Relaxed structures: TaTe4

In TaTe4, one Ta atom in 6 was replaced by Co or Re. All runs used one cell of 30 atoms, in which the atoms and the lattice relaxed.

Co substituting for Ta in TaTe4 (C2/c), 1 in 6, spin-polarized, relaxed in PBEsol (our DFT code):
{"group": "C2", "cell": {"a": 16.402, "b": 9.186, "c": 11.499, "beta": 92.74}, "sites": [["Co", "2b", 0, 0.2529, 0.5], ["Ta", "2a", 0, 0.7452, 0], ["Ta", "4c", 0.1587, 0.7492, 0.8383], ["Ta", "4c", 0.1834, 0.2526, 0.3167], ["Te", "4c", 0.0008, 0.8382, 0.2375], ["Te", "4c", 0.0141, 0.1615, 0.2696], ["Te", "4c", 0.0501, 0.5088, 0.8585], ["Te", "4c", 0.0565, 0.4675, 0.3544], ["Te", "4c", 0.1108, 0.9847, 0.9783], ["Te", "4c", 0.1141, 0.0359, 0.4729], ["Te", "4c", 0.1568, 0.3405, 0.5578], ["Te", "4c", 0.1617, 0.6572, 0.0749], ["Te", "4c", 0.1632, 0.6632, 0.5951], ["Te", "4c", 0.1771, 0.339, 0.0839], ["Te", "4c", 0.212, 0.9919, 0.6955], ["Te", "4c", 0.227, 0.0108, 0.1861]]}

Co substituting for Ta in TaTe4 (C2/c), 1 in 6, spin-polarized, relaxed in r2SCAN (VASP):
{"group": "C2", "cell": {"a": 16.795, "b": 9.354, "c": 11.72, "beta": 93.05}, "sites": [["Co", "2b", 0, 0.2521, 0.5], ["Ta", "2a", 0, 0.745, 0], ["Ta", "4c", 0.157, 0.7493, 0.8399], ["Ta", "4c", 0.1846, 0.2529, 0.3157], ["Te", "4c", 0.0002, 0.8403, 0.7651], ["Te", "4c", 0.0173, 0.1587, 0.2699], ["Te", "4c", 0.0494, 0.5125, 0.8579], ["Te", "4c", 0.057, 0.4639, 0.3507], ["Te", "4c", 0.1109, 0.9804, 0.9794], ["Te", "4c", 0.1171, 0.0391, 0.474], ["Te", "4c", 0.1572, 0.343, 0.5546], ["Te", "4c", 0.16, 0.656, 0.0726], ["Te", "4c", 0.1646, 0.6608, 0.5984], ["Te", "4c", 0.1794, 0.3404, 0.0865], ["Te", "4c", 0.2117, 0.9879, 0.6949], ["Te", "4c", 0.2271, 0.0164, 0.1846]]}

Co substituting for Ta in TaTe4 (C2/c), 1 in 6, spin-polarized, relaxed in HSE12 (our DFT code):
{"group": "C2", "cell": {"a": 16.651, "b": 9.26, "c": 11.653, "beta": 93.28}, "sites": [["Co", "2b", 0, 0.2477, 0.5], ["Ta", "2a", 0, 0.7453, 0], ["Ta", "4c", 0.1547, 0.7496, 0.841], ["Ta", "4c", 0.1839, 0.2536, 0.3151], ["Te", "4c", 0.0022, 0.8417, 0.2341], ["Te", "4c", 0.0172, 0.1541, 0.2639], ["Te", "4c", 0.0481, 0.5105, 0.8583], ["Te", "4c", 0.056, 0.4663, 0.3451], ["Te", "4c", 0.1107, 0.9825, 0.9803], ["Te", "4c", 0.1209, 0.0357, 0.4748], ["Te", "4c", 0.1604, 0.347, 0.5546], ["Te", "4c", 0.1607, 0.6551, 0.0727], ["Te", "4c", 0.165, 0.6586, 0.5994], ["Te", "4c", 0.1804, 0.3421, 0.0858], ["Te", "4c", 0.211, 0.9883, 0.6938], ["Te", "4c", 0.2266, 0.0184, 0.1818]]}

Re substituting for Ta in TaTe4 (C2/c), 1 in 6, relaxed in PBEsol (our DFT code):
{"group": "C2", "cell": {"a": 16.287, "b": 9.199, "c": 11.572, "beta": 92.36}, "sites": [["Re", "2b", 0, 0.2439, 0.5], ["Ta", "2a", 0, 0.7551, 0], ["Ta", "4c", 0.1525, 0.2482, 0.3479], ["Ta", "4c", 0.1556, 0.7517, 0.845], ["Te", "4c", 0.0002, 0.837, 0.7596], ["Te", "4c", 0.0018, 0.1578, 0.7328], ["Te", "4c", 0.045, 0.4808, 0.3637], ["Te", "4c", 0.0512, 0.5123, 0.8629], ["Te", "4c", 0.1083, 0.0105, 0.4821], ["Te", "4c", 0.1116, 0.9947, 0.9765], ["Te", "4c", 0.1572, 0.334, 0.5788], ["Te", "4c", 0.1629, 0.6673, 0.0773], ["Te", "4c", 0.1737, 0.3462, 0.1075], ["Te", "4c", 0.1763, 0.6575, 0.6048], ["Te", "4c", 0.2182, 0.0306, 0.1903], ["Te", "4c", 0.2216, 0.9718, 0.6895]]}

Re substituting for Ta in TaTe4 (C2/c), 1 in 6, relaxed in r2SCAN (VASP):
{"group": "C2", "cell": {"a": 16.671, "b": 9.363, "c": 11.769, "beta": 92.17}, "sites": [["Re", "2b", 0, 0.2436, 0.5], ["Ta", "2a", 0, 0.755, 0], ["Ta", "4c", 0.1517, 0.2472, 0.3485], ["Ta", "4c", 0.1539, 0.7524, 0.8477], ["Te", "4c", 0.0007, 0.1564, 0.2696], ["Te", "4c", 0.0023, 0.8383, 0.7616], ["Te", "4c", 0.0455, 0.4744, 0.3627], ["Te", "4c", 0.0513, 0.5173, 0.8628], ["Te", "4c", 0.109, 0.0148, 0.4841], ["Te", "4c", 0.1119, 0.9917, 0.9795], ["Te", "4c", 0.1554, 0.335, 0.5758], ["Te", "4c", 0.161, 0.6668, 0.0768], ["Te", "4c", 0.1763, 0.3493, 0.1095], ["Te", "4c", 0.1784, 0.6554, 0.6079], ["Te", "4c", 0.2188, 0.0351, 0.1892], ["Te", "4c", 0.2217, 0.9666, 0.6897]]}

Re substituting for Ta in TaTe4 (C2/c), 1 in 6, relaxed in HSE12 (our DFT code):
{"group": "C2", "cell": {"a": 16.491, "b": 9.27, "c": 11.617, "beta": 92.18}, "sites": [["Re", "2b", 0, 0.2466, 0.5], ["Ta", "2a", 0, 0.7521, 0], ["Ta", "4c", 0.1523, 0.2484, 0.3479], ["Ta", "4c", 0.1545, 0.7514, 0.8478], ["Te", "4c", 0.0003, 0.1542, 0.27], ["Te", "4c", 0.0022, 0.8389, 0.7615], ["Te", "4c", 0.0454, 0.4775, 0.3621], ["Te", "4c", 0.0515, 0.5136, 0.8615], ["Te", "4c", 0.1088, 0.016, 0.4841], ["Te", "4c", 0.1122, 0.9907, 0.9803], ["Te", "4c", 0.1551, 0.34, 0.5759], ["Te", "4c", 0.1619, 0.6631, 0.0781], ["Te", "4c", 0.1749, 0.3496, 0.1066], ["Te", "4c", 0.1771, 0.6562, 0.6056], ["Te", "4c", 0.2182, 0.0334, 0.1891], ["Te", "4c", 0.2208, 0.9677, 0.6893]]}
